Relaxed structures: TaCo2Al

In TaCo2Al, one Co atom in 16 was replaced by Zn or Ru. All runs used one cell of 32 atoms, in which the atoms and the lattice relaxed.

Zn substituting for Co in TaCo2Al (Fm-3m), 1 in 16, spin-polarized, relaxed in r2SCAN:
{"group": "F-43m", "cell": {"a": 11.878}, "sites": [["Al", "16e", 0.1243, 0.1243, 0.3757], ["Al", "16e", 0.1265, 0.1265, 0.8735], ["Co", "4b", 0, 0, 0.5], ["Co", "4c", 0.25, 0.25, 0.25], ["Co", "4d", 0.25, 0.25, 0.75], ["Co", "24f", 0, 0, 0.2494], ["Co", "24g", 0.0005, 0.25, 0.75], ["Ta", "16e", 0.1248, 0.1248, 0.6248], ["Ta", "16e", 0.1272, 0.1272, 0.1272], ["Zn", "4a", 0, 0, 0]]}

Zn substituting for Co in TaCo2Al (Fm-3m), 1 in 16, spin-polarized, relaxed in PBEsol:
{"group": "F-43m", "cell": {"a": 11.814}, "sites": [["Al", "16e", 0.1241, 0.1241, 0.3759], ["Al", "16e", 0.1266, 0.1266, 0.8734], ["Co", "4b", 0, 0, 0.5], ["Co", "4c", 0.25, 0.25, 0.25], ["Co", "4d", 0.25, 0.25, 0.75], ["Co", "24f", 0, 0, 0.249], ["Co", "24g", 0.0007, 0.25, 0.75], ["Ta", "16e", 0.1247, 0.1247, 0.6247], ["Ta", "16e", 0.1275, 0.1275, 0.1275], ["Zn", "4a", 0, 0, 0]]}

Ru substituting for Co in TaCo2Al (Fm-3m), 1 in 16, spin-polarized, relaxed in r2SCAN:
{"group": "F-43m", "cell": {"a": 11.881}, "sites": [["Al", "16e", 0.1243, 0.1243, 0.3757], ["Al", "16e", 0.1264, 0.1264, 0.8736], ["Co", "4b", 0, 0, 0.5], ["Co", "4c", 0.25, 0.25, 0.25], ["Co", "4d", 0.25, 0.25, 0.75], ["Co", "24f", 0, 0, 0.2495], ["Co", "24g", 0.0004, 0.25, 0.75], ["Ru", "4a", 0, 0, 0], ["Ta", "16e", 0.125, 0.125, 0.625], ["Ta", "16e", 0.1268, 0.1268, 0.1268]]}

Ru substituting for Co in TaCo2Al (Fm-3m), 1 in 16, spin-polarized, relaxed in PBEsol:
{"group": "F-43m", "cell": {"a": 11.813}, "sites": [["Al", "16e", 0.1243, 0.1243, 0.3757], ["Al", "16e", 0.1266, 0.1266, 0.8734], ["Co", "4b", 0, 0, 0.5], ["Co", "4c", 0.25, 0.25, 0.25], ["Co", "4d", 0.25, 0.25, 0.75], ["Co", "24f", 0, 0, 0.2493], ["Co", "24g", 0.0005, 0.25, 0.75], ["Ru", "4a", 0, 0, 0], ["Ta", "16e", 0.1249, 0.1249, 0.6249], ["Ta", "16e", 0.127, 0.127, 0.127]]}
